Relaxed structures: TaMo3S8

In TaMo3S8, every Ta atom was replaced by Nb or W. Each began in the structure of TaMo3S8, and the atoms and the lattice relaxed within its symmetry.

NbMo3S8 (Pmm2), relaxed in r2SCAN+D3(BJ):
{"group": "Pmm2", "cell": {"a": 3.214, "b": 12.181, "c": 5.572}, "sites": [["Mo", "1a", 0, 0, 0.3361], ["Mo", "1b", 0, 0.5, 0.6669], ["Mo", "1d", 0.5, 0.5, 0.167], ["Nb", "1c", 0.5, 0, 0.8288], ["S", "2g", 0, 0.1294, 0.6621], ["S", "2g", 0, 0.3738, 0.3337], ["S", "2h", 0.5, 0.1265, 0.1711], ["S", "2h", 0.5, 0.3739, 0.8336]]}
